Relaxed structures: GeSi7

One point defect at a time was put into GeSi7: Ge-on-Si antisite (site 1 of 7); Si vacancy (site 3 of 7); Ge vacancy. The perfect cell has 32 atoms. Its lattice was held, and the atoms relaxed.

A neutral Ge-on-Si antisite (site 1 of 7) in GeSi7 (Pm), 32-atom cell, relaxed in r2SCAN (VASP):
32
Lattice="-6.3629 0 -6.6613 6.3633 0 -6.6616 6.3631 -7.6977 -0.0002" pbc="T T T"
Si 3.572 -3.844 -11.101
Si -0.423 -0.027 -11.086
Si 0.402 -3.846 -8.896
Si 2.765 -3.848 -8.905
Si 6.765 -3.842 -8.884
Si -3.598 0 -8.905
Si 0.402 -0.007 -8.884
Si 2.764 -0.002 -8.911
Si -0.379 -5.773 -7.803
Ge 3.596 -5.773 -7.775
Si 6.003 -5.773 -7.775
Ge 9.943 -5.773 -7.775
Ge -2.776 -1.926 -7.769
Si -0.369 -1.929 -7.767
Ge 3.587 -1.923 -7.77
Si 5.995 -1.92 -7.767
Ge 0.402 -5.773 -5.543
Si 2.805 -5.773 -5.524
Si 6.764 -5.773 -5.546
Si 9.135 -5.773 -5.523
Si -3.597 -1.922 -5.524
Si 0.398 -1.924 -5.544
Si 2.766 -1.927 -5.524
Si 6.761 -1.925 -5.544
Si -0.424 -3.822 -4.425
Si 3.588 -3.845 -4.441
Si 5.959 -3.848 -4.448
Si -2.775 -0.004 -4.441
Si -0.404 -0.001 -4.448
Si 3.572 -0.004 -4.439
Si 2.764 -3.847 -2.25
Si 0.402 -0.003 -2.235

A neutral Ge-on-Si antisite (site 1 of 7) in GeSi7 (Pm), 32-atom cell, relaxed in PBEsol (GPAW):
32
Lattice="-6.3617 0 -6.6648 6.362 0 -6.6651 6.3618 -7.7049 -0.0002" pbc="T T T"
Si 3.57 -3.848 -11.107
Si -0.426 -0.029 -11.09
Si 2.762 -3.852 -8.912
Si 0.401 -3.849 -8.902
Si 6.762 -3.844 -8.888
Si -3.599 0 -8.912
Si 0.4 -0.008 -8.888
Si 2.762 -0.002 -8.92
Si -0.376 -5.779 -7.811
Ge 3.596 -5.779 -7.779
Si 6.007 -5.779 -7.778
Ge 9.94 -5.779 -7.78
Ge -2.776 -1.928 -7.774
Si -0.365 -1.932 -7.77
Ge 3.585 -1.925 -7.774
Si 5.997 -1.921 -7.77
Ge 0.401 -5.779 -5.544
Si 2.808 -5.779 -5.523
Si 6.763 -5.779 -5.547
Si 9.133 -5.779 -5.523
Si -3.598 -1.923 -5.524
Si 0.397 -1.926 -5.545
Si 2.764 -1.93 -5.524
Si 6.759 -1.926 -5.545
Si 5.959 -3.851 -4.451
Si -0.403 -0.001 -4.451
Si -0.426 -3.823 -4.425
Si 3.589 -3.848 -4.444
Si -2.772 -0.004 -4.444
Si 3.57 -0.005 -4.442
Si 2.762 -3.85 -2.255
Si 0.4 -0.003 -2.237

A neutral Si vacancy (site 3 of 7) in GeSi7 (Pm), 32-atom cell, spin-polarized, relaxed in r2SCAN (VASP):
31
Lattice="-6.3629 0 -6.6613 6.3633 0 -6.6616 6.3631 -7.6977 -0.0002" pbc="T T T"
Si 5.966 -7.69 -11.106
Si 3.593 -3.872 -11.043
Si 9.12 -7.652 -9.021
Si 6.754 -7.686 -8.886
Si 0.408 -3.855 -8.895
Si 6.754 -3.86 -8.886
Si 2.773 -7.643 -8.809
Si 2.773 -3.904 -8.809
Si -0.36 -5.773 -7.769
Ge 9.952 -5.773 -7.797
Ge -2.781 -1.967 -7.815
Si -0.367 -1.932 -7.783
Ge 3.582 -1.882 -7.815
Si 5.996 -1.917 -7.783
Si 5.96 -5.773 -7.742
Ge 3.543 -5.773 -7.406
Si 0.398 -1.922 -5.55
Si 6.761 -1.927 -5.55
Si 0.403 -5.773 -5.549
Si 6.8 -5.773 -5.543
Si 9.155 -5.773 -5.525
Si -3.593 -1.947 -5.532
Si 2.77 -1.901 -5.532
Si 3.581 -7.647 -4.585
Si 3.581 -3.899 -4.585
Si 5.945 -7.693 -4.456
Si 5.945 -3.854 -4.456
Si 9.956 -7.674 -4.382
Si -0.397 -3.856 -4.445
Si 2.757 -3.895 -2.36
Si 6.771 -7.691 -2.234

A neutral Si vacancy (site 3 of 7) in GeSi7 (Pm), 32-atom cell, spin-polarized, relaxed in PBEsol (GPAW) (doubtful):
31
Lattice="-6.3617 0 -6.6648 6.362 0 -6.6651 6.3618 -7.7049 -0.0002" pbc="T T T"
Si 5.989 -7.664 -11.122
Si 3.614 -3.883 -11.047
Si 9.119 -7.646 -9.063
Si 6.751 -7.694 -8.887
Si 0.4 -3.874 -8.904
Si 6.751 -3.864 -8.887
Si 2.78 -7.61 -8.804
Si 2.78 -3.948 -8.804
Si 5.95 -5.779 -7.751
Ge 9.987 -5.779 -7.801
Ge -2.791 -1.969 -7.838
Si -0.366 -1.939 -7.784
Ge 3.571 -1.884 -7.838
Si 5.996 -1.913 -7.784
Si -0.296 -5.779 -7.691
Ge 3.529 -5.779 -7.254
Si 6.796 -5.779 -5.552
Si 0.65 -5.779 -5.491
Si 9.155 -5.779 -5.534
Si -3.608 -1.953 -5.535
Si 0.373 -1.915 -5.539
Si 2.754 -1.899 -5.535
Si 6.735 -1.938 -5.539
Si 3.483 -7.551 -4.685
Si 3.483 -4.006 -4.685
Si 5.883 -7.676 -4.463
Si -0.373 -3.894 -4.457
Si 5.883 -3.881 -4.463
Si 9.976 -7.674 -4.383
Si 2.757 -3.912 -2.398
Si 6.761 -7.683 -2.239

A neutral Ge vacancy in GeSi7 (Pm), 32-atom cell, spin-polarized, relaxed in r2SCAN (VASP):
31
Lattice="-6.3629 0 -6.6613 6.3633 0 -6.6616 6.3631 -7.6977 -0.0002" pbc="T T T"
Si 5.96 -7.689 -11.099
Si 3.589 -3.858 -11.137
Si 6.796 -7.67 -8.883
Si 0.396 -3.85 -8.901
Si 6.796 -3.876 -8.883
Si 2.76 -3.804 -8.934
Si -3.603 -0.044 -8.934
Si 9.161 -7.409 -8.833
Si -0.387 -5.773 -7.793
Ge 3.565 -5.773 -7.792
Si 5.957 -5.773 -7.766
Ge -2.773 -2.045 -7.776
Si -0.353 -1.921 -7.774
Si 6.01 -1.927 -7.774
Ge 3.59 -1.804 -7.776
Si 0.374 -5.773 -5.567
Si 9.117 -5.773 -5.568
Si 2.753 -5.773 -5.55
Si 6.766 -5.773 -5.547
Si -3.593 -1.907 -5.501
Si 0.4 -1.929 -5.539
Si 2.77 -1.941 -5.502
Si 6.763 -1.92 -5.539
Si 5.945 -7.697 -4.452
Si 9.951 -7.688 -4.475
Si 5.945 -3.85 -4.452
Si 3.572 -7.657 -4.403
Si -0.403 -3.857 -4.437
Si 3.572 -3.89 -4.403
Si 6.759 -7.697 -2.24
Si 2.798 -4.137 -2.171

A neutral Ge vacancy in GeSi7 (Pm), 32-atom cell, spin-polarized, relaxed in PBEsol (GPAW) (doubtful):
31
Lattice="-6.3617 0 -6.6648 6.362 0 -6.6651 6.3618 -7.7049 -0.0002" pbc="T T T"
Si 3.582 -3.894 -11.173
Si 5.969 -7.687 -11.094
Si 6.841 -7.666 -8.88
Si 0.352 -3.903 -8.879
Si 6.841 -3.891 -8.88
Si 2.725 -3.817 -8.949
Si -3.637 -0.036 -8.949
Si 9.224 -7.237 -8.746
Ge 3.561 -5.779 -7.795
Si 5.957 -5.779 -7.774
Ge -2.778 -2.068 -7.796
Si -0.337 -1.918 -7.788
Si 6.025 -1.934 -7.788
Ge 3.584 -1.785 -7.797
Si 9.206 -5.779 -5.782
Si 0.347 -5.779 -5.612
Si 6.816 -5.779 -5.572
Si 2.735 -5.779 -5.542
Si 2.783 -1.953 -5.488
Si -3.579 -1.9 -5.488
Si 0.402 -1.936 -5.536
Si 6.764 -1.916 -5.536
Si 5.962 -7.691 -4.459
Si 9.943 -7.663 -4.508
Si 5.962 -3.867 -4.459
Si 3.576 -7.643 -4.367
Si -0.393 -3.871 -4.429
Si 3.576 -3.915 -4.367
Si 6.713 -7.654 -2.214
Si 2.862 -4.32 -2.081
Si 5.713 -5.779 -1.116
